Relaxed structures: TaGe2

The outermost plane of Ge on both faces of a (0001) film of TaGe2 was replaced by Al, Si or As. The film has 15 atoms in its cell. They relaxed, at the in-plane lattice that an earlier step gave it.

A (0001) film of TaGe2, about 11 Å thick, relaxed in PBEsol (GPAW):
15
Lattice="4.9435 0 0 -2.4718 4.2812 0 0 0 21.9847" pbc="T T F"
Ge 1.364 0.702 6.3
Ge 1.108 3.579 6.3
Ta -1.236 2.141 6.62
Ge 0.034 1.371 8.696
Ge 2.438 2.91 8.696
Ta 2.472 0 8.775
Ge 3.722 0.705 10.992
Ta 1.236 2.141 10.992
Ge -1.25 3.576 10.992
Ta -1.236 2.141 13.21
Ge 1.171 0.715 13.289
Ge 1.301 3.567 13.289
Ta 2.472 0 15.364
Ge -0.074 1.532 15.684
Ge 2.546 2.749 15.684

A (0001) film of TaGe2, about 11 Å thick, with Al for the outermost Ge, relaxed in PBEsol (GPAW):
15
Lattice="4.9435 0 0 -2.4718 4.2812 0 0 0 22.3821" pbc="T T F"
Al 1.227 0.726 6.54
Al 1.245 3.556 6.54
Ta -1.236 2.141 6.804
Ge 0.043 1.381 8.89
Ge 2.429 2.9 8.89
Ta 2.472 0 8.963
Ge 3.73 0.7 11.191
Ta 1.236 2.141 11.191
Ge -1.259 3.581 11.191
Ta -1.236 2.141 13.42
Ge 1.175 0.728 13.492
Ge 1.297 3.554 13.492
Ta 2.472 0 15.578
Al 0.015 1.426 15.842
Al 2.457 2.856 15.842

A (0001) film of TaGe2, about 11 Å thick, with Si for the outermost Ge, relaxed in PBEsol (GPAW):
15
Lattice="4.9435 0 0 -2.4718 4.2812 0 0 0 22.3821" pbc="T T F"
Si 1.414 0.68 6.593
Si 1.057 3.601 6.593
Ta -1.236 2.141 6.812
Ge 0.034 1.373 8.889
Ge 2.438 2.908 8.889
Ta 2.472 0 8.969
Ge 3.725 0.703 11.191
Ta 1.236 2.141 11.191
Ge -1.254 3.578 11.191
Ta -1.236 2.141 13.413
Ge 1.172 0.716 13.493
Ge 1.299 3.565 13.493
Ta 2.472 0 15.57
Si -0.118 1.565 15.789
Si 2.59 2.716 15.789

A (0001) film of TaGe2, about 11 Å thick, with As for the outermost Ge, relaxed in PBEsol (GPAW):
15
Lattice="4.9435 0 0 -2.4718 4.2812 0 0 0 22.3821" pbc="T T F"
As 1.29 0.694 6.522
As 1.182 3.587 6.522
Ta -1.236 2.141 6.896
Ta 2.472 0 8.907
Ge 0.037 1.367 8.943
Ge 2.434 2.915 8.943
Ge 3.705 0.715 11.191
Ta 1.236 2.141 11.191
Ge -1.233 3.566 11.191
Ge 1.165 0.716 13.439
Ge 1.307 3.566 13.439
Ta -1.236 2.141 13.475
Ta 2.472 0 15.486
As -0.044 1.464 15.86
As 2.516 2.817 15.86
